Computed properties of KHg4BiAs2 (P4mm)

This crystal was derived from KMg4Bi3 (P4/mmm) by replacing Mg by Hg, then replacing 66.7% of the Bi by As in an ordered pattern.

We optimised the atoms and lattice with plane-wave PBEsol in GPAW, keeping the symmetry. We then ran the hybrid HSE06 (VASP) and MGGAC (VASP) on the result. For comparison we relaxed it with r2SCAN (VASP).

Computing times, on virtual CPUs of a shared Intel Xeon server
Method | k-points | One run
PBEsol (GPAW) | 6×6×5 | 2.6 min on 2 CPUs
MGGAC (VASP) | 6×6×5 | not given
r2SCAN (VASP) | 6×6×5 | not given
HSE06 (VASP) | 6×6×4 | not given
One run is the wall time to compute the 8-atom cell from scratch, at fixed geometry with those k-points, plus any analysis of its bands, orbitals and charges, which differs between methods. HSE06 (VASP) takes its exact exchange from every second k-point along each axis.

A machine-learned potential finds that this structure, once disturbed, distorts and gains at least 35 meV per atom. HSE06 tends to make a metal's bands too wide and its moments too large, so a GGA is often nearer to measurement. MGGAC is a meta-GGA whose exchange comes from a model hole and depends on the kinetic energy density alone. The density of states is a broadened average over interpolated bands, and can be 20% or more from the value at the Fermi level itself.

data_KHg4BiAs2
_symmetry_space_group_name_H-M 'P4mm'
_symmetry_Int_Tables_number 99
_cell_length_a 5.281
_cell_length_b 5.281
_cell_length_c 7.779
_cell_angle_alpha 90
_cell_angle_beta 90
_cell_angle_gamma 90
loop_
_atom_site_label
_atom_site_fract_x
_atom_site_fract_y
_atom_site_fract_z
Hg1 0 0.5 0.3269
Hg2 0 0.5 0.7
K1 0 0 0.0097
As1 0 0 0.5016
Bi1 0.5 0.5 0.1456
As2 0.5 0.5 0.7894

Formation energy (eV/atom): PBEsol gives −0.020, r2SCAN gives −0.014
Volume per atom (Å³): PBEsol gives 27.12, r2SCAN gives 28.02
Density of states within 0.4 eV of E_F (states/eV per atom): PBEsol gives 0.37, HSE06 gives 0.27, MGGAC gives 0.30, r2SCAN gives 0.33

It has no band gap in PBEsol. It has none in HSE06 either. The machine-learned potential SevenNet-l3i5 has no result, as it relaxes the crystal to another structure.